Relaxed structures: TiIrGe

One point defect at a time was put into TiIrGe: Ti vacancy; C interstitial. The perfect cell has 36 atoms. Its lattice was held, and the atoms relaxed.

A neutral Ti vacancy in TiIrGe (P-6m2), 36-atom cell, relaxed in r2SCAN:
{"group": "P-6m2", "cell": {"a": 8.504, "c": 8.604}, "sites": [["Ge", "1d", "1/3", "2/3", 0.5], ["Ge", "2h", "1/3", "2/3", 0.1709], ["Ge", "3k", 0.3316, 0.1658, 0.5], ["Ge", "6n", 0.3273, 0.1636, 0.1567], ["Ir", "1f", "2/3", "1/3", 0.5], ["Ir", "2i", "2/3", "1/3", 0.1663], ["Ir", "3k", 0.1654, 0.3308, 0.5], ["Ir", "6n", 0.1692, 0.3385, 0.168], ["Ti", "2g", 0, 0, 0.3176], ["Ti", "3j", 0.5013, 0.0026, 0], ["Ti", "6n", 0.5021, 0.0042, 0.3323]]}

A neutral Ti vacancy in TiIrGe (P-6m2), 36-atom cell, relaxed in PBEsol:
{"group": "P-6m2", "cell": {"a": 8.477, "c": 8.525}, "sites": [["Ge", "1d", "1/3", "2/3", 0.5], ["Ge", "2h", "1/3", "2/3", 0.17], ["Ge", "3k", 0.3317, 0.1658, 0.5], ["Ge", "6n", 0.3279, 0.164, 0.1585], ["Ir", "1f", "2/3", "1/3", 0.5], ["Ir", "2i", "2/3", "1/3", 0.1666], ["Ir", "3k", 0.1657, 0.3314, 0.5], ["Ir", "6n", 0.169, 0.3381, 0.1673], ["Ti", "2g", 0, 0, 0.3185], ["Ti", "3j", 0.5015, 0.0031, 0], ["Ti", "6n", 0.5019, 0.0038, 0.3326]]}

A neutral C interstitial in TiIrGe (P-6m2), 36-atom cell, relaxed in r2SCAN:
{"group": "Amm2", "cell": {"a": 8.604, "b": 8.504, "c": 14.73}, "sites": [["C", "2a", 0, 0, 0.7451], ["Ge", "2b", 0.5, 0, 0.3349], ["Ge", "2b", 0.5, 0, 0.8318], ["Ge", "4c", 0.1657, 0, 0.3327], ["Ge", "4c", 0.1824, 0, 0.8358], ["Ge", "4e", 0.5, 0.2497, 0.5844], ["Ge", "8f", 0.1678, 0.249, 0.083], ["Ir", "2b", 0.5, 0, 0.1683], ["Ir", "2b", 0.5, 0, 0.6656], ["Ir", "4c", 0.1682, 0, 0.1665], ["Ir", "4c", 0.1893, 0, 0.6634], ["Ir", "4e", 0.5, 0.2488, 0.9178], ["Ir", "8f", 0.1666, 0.2493, 0.9167], ["Ti", "2a", 0, 0, 0.0014], ["Ti", "2a", 0, 0, 0.4968], ["Ti", "4c", 0.3328, 0, 0.4976], ["Ti", "4c", 0.3361, 0, 0.0019], ["Ti", "4d", 0, 0.2441, 0.7499], ["Ti", "8f", 0.3344, 0.2466, 0.2518]]}

A neutral C interstitial in TiIrGe (P-6m2), 36-atom cell, relaxed in PBEsol:
{"group": "Amm2", "cell": {"a": 8.525, "b": 8.477, "c": 14.682}, "sites": [["C", "2a", 0, 0, 0.7539], ["Ge", "2b", 0.5, 0, 0.1653], ["Ge", "2b", 0.5, 0, 0.668], ["Ge", "4c", 0.166, 0, 0.1675], ["Ge", "4c", 0.1827, 0, 0.6635], ["Ge", "4e", 0.5, 0.2498, 0.9156], ["Ge", "8f", 0.1683, 0.2486, 0.4171], ["Ir", "2b", 0.5, 0, 0.3318], ["Ir", "2b", 0.5, 0, 0.8343], ["Ir", "4c", 0.1679, 0, 0.3336], ["Ir", "4c", 0.1872, 0, 0.8368], ["Ir", "4e", 0.5, 0.249, 0.5822], ["Ir", "8f", 0.1665, 0.25, 0.0832], ["Ti", "2a", 0, 0, 0.0035], ["Ti", "2a", 0, 0, 0.499], ["Ti", "4c", 0.3333, 0, 0.0025], ["Ti", "4c", 0.3361, 0, 0.4982], ["Ti", "4d", 0, 0.2452, 0.75], ["Ti", "8f", 0.3347, 0.2471, 0.2483]]}
